Trigonal Ag9InSnBi from first principles

The starting structure is that of Ag3In (Pm-3m), with 1/3 of the In replaced by Bi and 1/3 of the In replaced by Sn in one ordered arrangement.

Method
Our DFT code relaxed the cell in PBE, with our DFT code's soft PAW datasets, plane waves to 420 eV, Gaussian smearing of 0.1 eV. A copy was also relaxed with the machine-learned potential PET-MAD-S 1.6.

Computing times, on virtual CPUs of a shared Intel Xeon (Granite Rapids) server
Method | k-points | One run
PBE (our DFT code) | 6×6×4 | 3.8 min on 1 CPU
MS2 (VASP) | 6×6×4 | not given
PET-MAD-S 1.6 | n/a | under 1 s on 1 CPU
One run is the wall time to compute the 12-atom cell from scratch, at fixed geometry with those k-points, plus any analysis of its bands, orbitals and charges, which differs between methods.

The density of states is a broadened average over interpolated bands, and can be 20% or more from the value at the Fermi level itself.

Properties
Method | Formation energy (eV/atom) | Volume per atom (Å³) | Bulk modulus (GPa) | Density of states within 0.4 eV of E_F (states/eV per atom)
PBE | 0.014 | 19.89 | n/a | 0.33
PET-MAD-S 1.6 | 0.040 | 19.43 | 71 | n/a

It has no band gap in PBE.

Stability
At 0 K, PET-MAD-S 1.6 finds no imaginary vibration in a supercell of 48 atoms.

Structure
The crystal is trigonal (P3m1). Its primitive cell in fractional coordinates:
a, b, c = 6.08, 6.08, 7.455 Å; α, β, γ = 90°, 90°, 120°
Ag 0.5028 0.4972 0.0069
Ag 0.3321 0.166 0.6669
Ag 0.5028 0.0056 0.0069
Ag 0.834 0.166 0.6669
Ag 0.6721 0.836 0.3259
Ag 0.834 0.6679 0.6669
Ag 0.164 0.836 0.3259
Ag 0.9944 0.4972 0.0069
Ag 0.164 0.3279 0.3259
In 0 0 0.9937
Sn 0.6667 0.3333 0.3364
Bi 0.3333 0.6667 0.671